Monoclinic HfScTi2Si4 from first principles

HfScTi2Si4 was derived from HfZrTi2Si4 (Pm; itself made from TiSi by substitution) by replacing Zr by Sc.

Method
The geometry is from PBEsol (GPAW, 550 eV cutoff) under symmetry constraints. Values from the machine-learned potential PET-OMAD-S follow a separate relaxation.

Computing times, on virtual CPUs of a shared server
Method | k-points | One run
PBEsol (GPAW) | 8×11×6 | 3.1 min on 6 CPUs
PET-OMAD-S | n/a | under 1 s on 1 CPU
One run is the wall time to compute the 8-atom cell from scratch, at fixed geometry with those k-points, plus any analysis of its bands, orbitals and charges, which differs between methods.

The density of states is a broadened average over interpolated bands, and can be 20% or more from the value at the Fermi level itself.

Structure
The crystal is monoclinic (Pm). Its primitive cell in fractional coordinates:
a, b, c = 5.124, 3.651, 6.765 Å; α, β, γ = 90°, 90.31°, 90°
Si 0.8586 0.5 0.5569
Si 0.1423 0 0.4704
Si 0.3547 0 0.945
Si 0.6429 0.5 0.0287
Ti 0.378 0.5 0.6772
Ti 0.8718 0 0.8205
Sc 0.1262 0.5 0.1759
Hf 0.6256 0 0.3253

Stability
At 0 K, PET-OMAD-S finds no imaginary vibration in a supercell of 64 atoms.

Properties
Formation energy (eV/atom): PBEsol gives −0.853, PET-OMAD-S gives −0.866
Volume per atom (Å³): PBEsol gives 15.82, PET-OMAD-S gives 15.77
Bulk modulus (GPa): PET-OMAD-S gives 134
Density of states at E_F (states/eV per atom): PBEsol gives 0.47

It has no band gap in PBEsol.